Computed properties of Y2RuAgC (P4/mmm)

The starting structure is a calculated one from the Alexandria database (agm001610615).

Structure relaxed by PBEsol in our DFT code. Relaxed separately: the hybrid HSE06 (our DFT code) and the machine-learned potential SevenNet-l3i5.

Computing times, on virtual CPUs of a shared AMD EPYC server
Method | k-points | One run
PBEsol (our DFT code) | 8×8×10 | 28 s on 1 CPU
r2SCAN (VASP) | 8×8×10 | not given
MS0 (VASP) | 8×8×10 | not given
HSEsol (our DFT code) | 7×7×8 | 49 s on 4 CPUs
HSE06 (our DFT code) | 7×7×8 | 46 s on 4 CPUs
SevenNet-l3i5 | n/a | under 1 s on 1 CPU
PBEsol+DMFT (w2dynamics) | 12×10×10 | not given
One run is the wall time to compute the 5-atom cell from scratch, at fixed geometry with those k-points, plus any analysis of its bands, orbitals and charges, which differs between methods. DMFT's k-points and times are for primitive cells, which can have fewer atoms, and one run covers its bands and all the iterations of its loop.

The formation energy's elemental references include diamond-cubic C. HSE06 tends to make a metal's bands too wide and its moments too large, so a GGA is often nearer to measurement. The density of states is a broadened average over interpolated bands, and can be 20% or more from the value at the Fermi level itself. The k-mesh alone can make changes of about 3% in the density of states, so its trend here is hardly resolved.

data_Y2RuAgC
_symmetry_space_group_name_H-M 'P4/mmm'
_symmetry_Int_Tables_number 123
_cell_length_a 4.924
_cell_length_b 4.924
_cell_length_c 3.86
_cell_angle_alpha 90
_cell_angle_beta 90
_cell_angle_gamma 90
loop_
_atom_site_label
_atom_site_fract_x
_atom_site_fract_y
_atom_site_fract_z
C1 0 0 0.5
Y1 0 0.5 0.5
Ru1 0 0 0
Ag1 0.5 0.5 0

Formation energy (eV/atom): PBEsol gives −0.397, HSE06 gives −0.485, SevenNet-l3i5 gives −0.353
Volume per atom (Å³): PBEsol gives 18.71, HSE06 gives 19.19, SevenNet-l3i5 gives 19.45
Bulk modulus (GPa): PBEsol gives 121, HSE06 gives 117, SevenNet-l3i5 gives 105
Density of states at E_F (states/eV per atom): PBEsol gives 0.46, HSE06 gives 0.37
Shear modulus (GPa): PBEsol gives 60, HSE06 gives 62, SevenNet-l3i5 gives 43

It has no band gap in PBEsol, and the states at the Fermi level are mainly Y d and Ru d. It has none in HSEsol or HSE06 either. Dynamical mean-field theory (PBEsol+DMFT in w2dynamics; U = 4.7 eV and J = 0.62 eV on Ru d) describes the paramagnet at 600 K. Such results depend on U and J. The paramagnet is a Fermi liquid. It has a mass enhancement of 1.0 and no large unscreened d moment.

At 0 K, PBEsol finds no imaginary vibration at the zone centre, though SevenNet-l3i5 finds it unstable, with imaginary vibration in a supercell of 80 atoms (down to 34i cm⁻¹).